Relaxed structures: MgZn2O3

Films of MgZn2O3 with (010) faces were cut to different thicknesses. Each has the bulk's composition, and bare surfaces. Indices refer to the conventional cell of the ordered crystal (Imm2). On the cubic axes of the simpler crystal in which Mg and Zn aren't told apart, (010) is of the type {110}. The in-plane lattice was held at the bulk's, and all atoms relaxed.

The (010) surface of MgZn2O3 (Imm2), 4.8 Å film, relaxed in r2SCAN (VASP):
6
Lattice="3.2347 0 0 0 4.5392 0 0 0 16.2249" pbc="T T F"
O 1.617 1.046 6.54
Zn 0 0.15 6.693
Mg 1.617 2.243 8.112
O 0 3.31 8.112
Zn 0 0.15 9.532
O 1.617 1.046 9.684

The (010) surface of MgZn2O3 (Imm2), 9.7 Å film, relaxed in r2SCAN (VASP):
12
Lattice="3.2347 0 0 0 4.5392 0 0 0 21.0629" pbc="T T F"
O 1.617 1.062 6.546
Zn 0 0.173 6.732
Mg 1.617 2.267 8.077
O 0 3.344 8.126
O 1.617 1.122 9.7
Zn 0 4.514 9.745
Zn 1.617 2.244 11.318
O 0 3.392 11.363
O 1.617 1.074 12.937
Mg 0 4.537 12.986
Zn 1.617 2.443 14.331
O 0 3.332 14.517

The (010) surface of MgZn2O3 (Imm2), 14.5 Å film, relaxed in r2SCAN (VASP):
18
Lattice="3.2347 0 0 0 4.5392 0 0 0 25.901" pbc="T T F"
O 1.617 1.068 6.547
Zn 0 0.179 6.729
Mg 1.617 2.274 8.08
O 0 3.351 8.125
O 1.617 1.132 9.705
Zn 0 4.526 9.74
Zn 1.617 2.248 11.334
O 0 3.396 11.355
O 1.617 1.103 12.95
Mg 0 4.539 12.95
O 0 3.396 14.546
Zn 1.617 2.248 14.567
O 1.617 1.132 16.196
Zn 0 4.526 16.161
Mg 1.617 2.274 17.821
O 0 3.351 17.776
Zn 0 0.179 19.172
O 1.617 1.068 19.354

The (010) surface of MgZn2O3 (Imm2), 19.4 Å film, relaxed in r2SCAN (VASP):
24
Lattice="3.2347 0 0 0 4.5392 0 0 0 30.739" pbc="T T F"
O 1.617 1.074 6.547
Zn 0 0.184 6.727
Mg 1.617 2.278 8.081
O 0 3.355 8.124
O 1.617 1.134 9.705
Zn 0 4.526 9.741
Zn 1.617 2.25 11.334
O 0 3.399 11.358
O 1.617 1.105 12.95
Mg 0 0.003 12.954
Zn 1.617 2.256 14.56
O 0 3.402 14.551
O 1.617 1.132 16.188
Zn 0 4.525 16.179
Mg 1.617 2.272 17.785
O 0 3.375 17.789
O 1.617 1.13 19.381
Zn 0 4.52 19.405
Zn 1.617 2.256 20.998
O 0 3.404 21.034
O 1.617 1.086 22.615
Mg 0 0.008 22.658
Zn 1.617 2.453 24.012
O 0 3.344 24.192
